Relaxed structures: BaPbZr2O6

A uniaxial stress strained BaPbZr2O6 along [001]. Positive strain is tensile. The atoms and the rest of the lattice relaxed, so that the only stress is the imposed one.

BaPbZr2O6 (Pmm2), relaxed in LDA (GPAW) (doubtful):
{"group": "Pmm2", "cell": {"a": 4.118, "b": 8.226, "c": 4.158}, "sites": [["Ba", "1b", 0, 0.5, 0.9477], ["O", "1c", 0.5, 0, 0.522], ["O", "1d", 0.5, 0.5, 0.4718], ["O", "2g", 0, 0.2428, 0.4955], ["O", "2h", 0.5, 0.2608, 0.9695], ["Pb", "1a", 0, 0, 0.8558], ["Zr", "2h", 0.5, 0.2494, 0.4461]]}

BaPbZr2O6 (Pmm2), -1.5% uniaxial strain along [001], relaxed in LDA (GPAW) (doubtful):
{"group": "Pmm2", "cell": {"a": 4.134, "b": 8.26, "c": 4.096}, "sites": [["Ba", "1b", 0, 0.5, 0.9525], ["O", "1c", 0.5, 0, 0.5198], ["O", "1d", 0.5, 0.5, 0.4698], ["O", "2g", 0, 0.2422, 0.4922], ["O", "2h", 0.5, 0.2625, 0.9676], ["Pb", "1a", 0, 0, 0.8572], ["Zr", "2h", 0.5, 0.2495, 0.4504]]}

BaPbZr2O6 (Pmm2), +1.5% uniaxial strain along [001], relaxed in LDA (GPAW) (doubtful):
{"group": "Pmm2", "cell": {"a": 4.1, "b": 8.192, "c": 4.221}, "sites": [["Ba", "1b", 0, 0.5, 0.942], ["O", "1c", 0.5, 0, 0.5246], ["O", "1d", 0.5, 0.5, 0.4742], ["O", "2g", 0, 0.2431, 0.4989], ["O", "2h", 0.5, 0.2598, 0.9723], ["Pb", "1a", 0, 0, 0.8541], ["Zr", "2h", 0.5, 0.2493, 0.4411]]}

BaPbZr2O6 (Pmm2), +3% uniaxial strain along [001], relaxed in LDA (GPAW) (doubtful):
{"group": "Pmm2", "cell": {"a": 4.083, "b": 8.16, "c": 4.283}, "sites": [["Ba", "1b", 0, 0.5, 0.9358], ["O", "1c", 0.5, 0, 0.5272], ["O", "1d", 0.5, 0.5, 0.4769], ["O", "2g", 0, 0.2432, 0.5023], ["O", "2h", 0.5, 0.2592, 0.9757], ["Pb", "1a", 0, 0, 0.8519], ["Zr", "2h", 0.5, 0.2492, 0.4359]]}

BaPbZr2O6 (Pmm2), +3% uniaxial strain along [001], other dimensions held, relaxed in LDA (GPAW) (doubtful):
{"group": "Pmm2", "cell": {"a": 4.118, "b": 8.226, "c": 4.283}, "sites": [["Ba", "1b", 0, 0.5, 0.9371], ["O", "1c", 0.5, 0, 0.5251], ["O", "1d", 0.5, 0.5, 0.4774], ["O", "2g", 0, 0.2433, 0.5014], ["O", "2h", 0.5, 0.2604, 0.9776], ["Pb", "1a", 0, 0, 0.8457], ["Zr", "2h", 0.5, 0.2497, 0.4382]]}
